Relaxed structures: Sc2InAl2N5

In Sc2InAl2N5, every Al atom was replaced by Ga or Y. Each began in the structure of Sc2InAl2N5, and the atoms and the lattice relaxed within its symmetry.

Sc2InAl2N5 (C2/m), relaxed in r2SCAN (our DFT code):
{"group": "C2/m", "cell": {"a": 10.151, "b": 3.106, "c": 7.624, "beta": 119.61}, "sites": [["Al", "4i", 0.103, 0.5, 0.9042], ["In", "2c", 0, 0, 0.5], ["N", "2a", 0, 0, 0], ["N", "4i", 0.0942, 0.5, 0.3794], ["N", "4i", 0.2019, 0, 0.8237], ["Sc", "4i", 0.1965, 0, 0.2876]]}

Sc2InAl2N5 (C2/m), relaxed in vdW-DF-cx (VASP):
{"group": "C2/m", "cell": {"a": 10.137, "b": 3.106, "c": 7.622, "beta": 119.53}, "sites": [["Al", "4i", 0.1015, 0.5, 0.9042], ["In", "2c", 0, 0, 0.5], ["N", "2a", 0, 0, 0], ["N", "4i", 0.0957, 0.5, 0.3796], ["N", "4i", 0.2013, 0, 0.8236], ["Sc", "4i", 0.1987, 0, 0.2891]]}

Sc2InAl2N5 (C2/m), relaxed in HSE06 (our DFT code):
{"group": "C2/m", "cell": {"a": 10.127, "b": 3.098, "c": 7.599, "beta": 119.54}, "sites": [["Al", "4i", 0.1029, 0.5, 0.904], ["In", "2c", 0, 0, 0.5], ["N", "2a", 0, 0, 0], ["N", "4i", 0.0946, 0.5, 0.3802], ["N", "4i", 0.202, 0, 0.8231], ["Sc", "4i", 0.1963, 0, 0.2874]]}

Sc2InAl2N5 (C2/m), relaxed in HISS (our DFT code):
{"group": "C2/m", "cell": {"a": 10.093, "b": 3.085, "c": 7.566, "beta": 119.58}, "sites": [["Al", "4i", 0.1032, 0.5, 0.904], ["In", "2c", 0, 0, 0.5], ["N", "2a", 0, 0, 0], ["N", "4i", 0.0943, 0.5, 0.3811], ["N", "4i", 0.202, 0, 0.8226], ["Sc", "4i", 0.1963, 0, 0.2876]]}

Sc2InGa2N5 (C2/m), relaxed in PBEsol (our DFT code):
{"group": "C2/m", "cell": {"a": 10.24, "b": 3.143, "c": 7.664, "beta": 118.99}, "sites": [["Ga", "4i", 0.1018, 0.5, 0.902], ["In", "2c", 0, 0, 0.5], ["N", "2a", 0, 0, 0], ["N", "4i", 0.1008, 0.5, 0.3886], ["N", "4i", 0.2009, 0, 0.816], ["Sc", "4i", 0.1958, 0, 0.2886]]}

Sc2InGa2N5 (C2/m), relaxed in HSE06 (our DFT code):
{"group": "C2/m", "cell": {"a": 10.266, "b": 3.142, "c": 7.669, "beta": 119.16}, "sites": [["Ga", "4i", 0.1026, 0.5, 0.902], ["In", "2c", 0, 0, 0.5], ["N", "2a", 0, 0, 0], ["N", "4i", 0.0992, 0.5, 0.3884], ["N", "4i", 0.2014, 0, 0.8161], ["Sc", "4i", 0.1947, 0, 0.2879]]}

Sc2InGa2N5 (C2/m), relaxed in HISS (our DFT code):
{"group": "C2/m", "cell": {"a": 10.22, "b": 3.126, "c": 7.629, "beta": 119.24}, "sites": [["Ga", "4i", 0.1028, 0.5, 0.9021], ["In", "2c", 0, 0, 0.5], ["N", "2a", 0, 0, 0], ["N", "4i", 0.0983, 0.5, 0.3883], ["N", "4i", 0.2015, 0, 0.8164], ["Sc", "4i", 0.1947, 0, 0.2878]]}

Sc2InY2N5 (C2/m), relaxed in r2SCAN (our DFT code):
{"group": "C2/m", "cell": {"a": 11.055, "b": 3.339, "c": 8.116, "beta": 119.95}, "sites": [["In", "2c", 0, 0, 0.5], ["N", "2a", 0, 0, 0], ["N", "4i", 0.1112, 0.5, 0.403], ["N", "4i", 0.2029, 0, 0.7915], ["Sc", "4i", 0.2048, 0, 0.3091], ["Y", "4i", 0.0967, 0.5, 0.8948]]}

Sc2InY2N5 (C2/m), relaxed in vdW-DF-cx (VASP):
{"group": "C2/m", "cell": {"a": 11.018, "b": 3.327, "c": 8.072, "beta": 119.91}, "sites": [["In", "2c", 0, 0, 0.5], ["N", "2a", 0, 0, 0], ["N", "4i", 0.1117, 0.5, 0.402], ["N", "4i", 0.2039, 0, 0.7933], ["Sc", "4i", 0.2034, 0, 0.3077], ["Y", "4i", 0.097, 0.5, 0.8944]]}

Sc2InY2N5 (C2/m), relaxed in HSE06 (our DFT code):
{"group": "C2/m", "cell": {"a": 11.022, "b": 3.329, "c": 8.095, "beta": 119.98}, "sites": [["In", "2c", 0, 0, 0.5], ["N", "2a", 0, 0, 0], ["N", "4i", 0.111, 0.5, 0.403], ["N", "4i", 0.2024, 0, 0.7912], ["Sc", "4i", 0.205, 0, 0.3092], ["Y", "4i", 0.0965, 0.5, 0.8946]]}

Sc2InY2N5 (C2/m), relaxed in HISS (our DFT code):
{"group": "C2/m", "cell": {"a": 10.988, "b": 3.319, "c": 8.078, "beta": 119.98}, "sites": [["In", "2c", 0, 0, 0.5], ["N", "2a", 0, 0, 0], ["N", "4i", 0.1103, 0.5, 0.4036], ["N", "4i", 0.2018, 0, 0.79], ["Sc", "4i", 0.2053, 0, 0.3095], ["Y", "4i", 0.0964, 0.5, 0.8945]]}

Sc2InGa2N5 (C2/m), held on the lattice of Sc2InAl2N5, relaxed in r2SCAN (our DFT code):
{"group": "C2/m", "cell": {"a": 10.151, "b": 3.107, "c": 7.625, "beta": 119.62}, "sites": [["Ga", "4i", 0.1015, 0.5, 0.9024], ["In", "2c", 0, 0, 0.5], ["N", "2a", 0, 0, 0], ["N", "4i", 0.0997, 0.5, 0.3881], ["N", "4i", 0.2007, 0, 0.8166], ["Sc", "4i", 0.1969, 0, 0.2894]]}

Sc2InGa2N5 (C2/m), held on the lattice of Sc2InAl2N5, relaxed in PBEsol (our DFT code):
{"group": "C2/m", "cell": {"a": 10.107, "b": 3.098, "c": 7.599, "beta": 119.49}, "sites": [["Ga", "4i", 0.1006, 0.5, 0.9023], ["In", "2c", 0, 0, 0.5], ["N", "2a", 0, 0, 0], ["N", "4i", 0.1012, 0.5, 0.3885], ["N", "4i", 0.2004, 0, 0.8162], ["Sc", "4i", 0.1979, 0, 0.2901]]}

Sc2InGa2N5 (C2/m), held on the lattice of Sc2InAl2N5, relaxed in HSE06 (our DFT code):
{"group": "C2/m", "cell": {"a": 10.127, "b": 3.098, "c": 7.599, "beta": 119.54}, "sites": [["Ga", "4i", 0.1014, 0.5, 0.9022], ["In", "2c", 0, 0, 0.5], ["N", "2a", 0, 0, 0], ["N", "4i", 0.0999, 0.5, 0.3885], ["N", "4i", 0.2009, 0, 0.8161], ["Sc", "4i", 0.1968, 0, 0.2895]]}

Sc2InGa2N5 (C2/m), held on the lattice of Sc2InAl2N5, relaxed in HISS (our DFT code):
{"group": "C2/m", "cell": {"a": 10.093, "b": 3.085, "c": 7.566, "beta": 119.58}, "sites": [["Ga", "4i", 0.1017, 0.5, 0.9023], ["In", "2c", 0, 0, 0.5], ["N", "2a", 0, 0, 0], ["N", "4i", 0.0989, 0.5, 0.3884], ["N", "4i", 0.2009, 0, 0.8164], ["Sc", "4i", 0.1967, 0, 0.2893]]}
